Tetragonal Pr4Fe3Sb8 from first principles

The starting structure is that of La4Cu3Sb8 (I-42m), with La replaced by Pr, and Cu replaced by Fe.

Method
VASP relaxed the atoms and the lattice in PBE, with PBE PAW potentials (Fe_pv, Sb, Pr_3), a 520 eV cutoff, Gaussian smearing of 0.1 eV and 4×4×4 k-points along the computed cell's own vectors. The spins are collinear and spin–orbit coupling is left out, so no moment has an orbital part. An atom's moment is the part within a sphere round it, so the atoms' moments needn't add up to the cell's. In a test, such moments on V to Ni lay typically 0.2 to 0.4 μB from measured ordered moments. In a test, a search of spin orders like the one below ended with antiparallel spins for three in four known antiferromagnets, and with parallel ones for seven in eight ferromagnets.

Computing times, on virtual CPUs of a shared server
Method | k-points | Work | Runs | Total CPU time
PBE (VASP) | 4×4×4 | 1 cell of 15 atoms, relaxed | 9 | 2.9 h
A total includes any relaxation, mostly from another method's geometry, and further runs for band edges, spin states, other properties or references, whose cells and meshes can differ.

The 4f electrons of Pr are frozen in the core, as in Pr³⁺, so no computed moment includes theirs. By Hund's rules the free ion has 3.2 μB, from spin and orbit together, and a crystal's field can lower that. The PBE formation energy is against the pure elements, each relaxed by the same method, and has no fitted corrections. In a test on known compounds, such values lay typically 0.05 eV per atom from measured enthalpies, and over 0.18 in one case of ten. It doesn't show whether the crystal is stable against other compounds.

Structure
The crystal is tetragonal (I-42m). Its 15-atom cell in POSCAR format:
Pr4Fe3Sb8
1.0
0 -6.2464 0
-6.2464 0 0
3.1232 -3.1232 -9.9547
Fe Sb Pr
3 8 4
Direct
0.5 0.5 0
0 0.5 0
0.5 0 0
0.3065 0.6935 0.8706
0.823 0.177 0.8706
0.177 0.3065 0.1294
0.6935 0.823 0.1294
0.7503 0.2497 0.4994
0.2497 0.7503 0.5006
0.75 0.75 0.5
0.25 0.25 0.5
0.626 0.374 0.2429
0.1311 0.8689 0.2429
0.8689 0.626 0.7571
0.374 0.1311 0.7571

Spin moments in μB, without the 4f electrons of Pr, in the same order of atoms:
PBE: 2.25 2.17 −2.15 0.00 0.00 0.00 0.00 0.00 0.00 −0.01 −0.01 0.01 0.01 0.01 0.01

Results
Property | Method and value
Net spin moment of the 15-atom cell, without the 4f electrons of Pr | PBE gives 2.37 μB
Formation energy | PBE gives −0.610 eV/atom
Volume | PBE gives 25.89 Å³ per atom

In PBE the state given has antiparallel spins that don't cancel, and no gap or one of under 0.1 eV. Its spins started with sizes of 3 μB on Fe. The crystal was first relaxed from a start with parallel spins, and two other patterns of signs were then tried at that geometry. The lower lay 115 meV per atom of Fe below the first state, so it was relaxed in its turn and is the one given. The first had parallel spins, with a net moment of 6.25 μB for this cell. An order that wasn't tried may lie lower. The relaxation kept the symmetry of the atoms and their starting spins. Any distortions of under 0.02 Å were then averaged out.